Crystal record: Ba2Pt4CuGe3 (P-4m2)

Ba2Pt4CuGe3 was built from Ba2Au4CuGe3 (P-4m2) by replacing Au by Pt.

r2SCAN: meta-GGA DFT (VASP), gave the structure
PBEsol: plane-wave DFT (VASP), relaxed for itself
PET-MAD-S 1.6: machine-learned potential, relaxed for itself

Computing times, on virtual CPUs of a shared Intel Xeon server
Method | k-points | One run
r2SCAN (VASP) | 7×7×3 | not given
r2SCAN (GPAW) | 7×7×3 | 6.6 min on 8 CPUs
PBEsol (VASP) | 7×7×3 | not given
MS2 (GPAW) | 7×7×3 | 4.1 min on 4 CPUs
rMGGAC (VASP) | 7×7×3 | not given
v2-sregTM (VASP) | 7×7×3 | not given
PET-MAD-S 1.6 | n/a | under 1 s on 1 CPU
One run is the wall time to compute the 10-atom cell from scratch, at fixed geometry with those k-points, plus any analysis of its bands, orbitals and charges, which differs between methods.

A machine-learned potential finds that this structure, once disturbed, distorts and gains at least 7 meV per atom. The density of states is a broadened average over interpolated bands, and can be 20% or more from the value at the Fermi level itself.

{"space_group": "P-4m2 (No. 115)", "abc_angstrom": [4.464, 4.464, 10.325], "angles": [90, 90, 90], "sites": [["Cu", "1a", 0, 0, 0], ["Ge", "1b", 0.5, 0.5, 0], ["Ge", "2g", 0.5, 0, 0.3791], ["Ba", "2g", 0, 0.5, 0.2433], ["Pt", "1c", 0.5, 0.5, 0.5], ["Pt", "1d", 0, 0, 0.5], ["Pt", "2g", 0.5, 0, 0.1247]]}

Property | Method and value
Formation energy (eV/atom) | r2SCAN gives −0.726, PBEsol gives −0.672, PET-MAD-S 1.6 gives −0.735
Volume per atom (Å³) | r2SCAN gives 20.57, PBEsol gives 20.01, PET-MAD-S 1.6 gives 20.46
Bulk modulus (GPa) | PET-MAD-S 1.6 gives 97
Density of states at E_F (states/eV per atom) | r2SCAN gives 0.54, PBEsol gives 0.58

It has no band gap in r2SCAN.

At 0 K, PET-MAD-S 1.6 finds it unstable, with imaginary vibration in a supercell of 40 atoms (down to 26i cm⁻¹).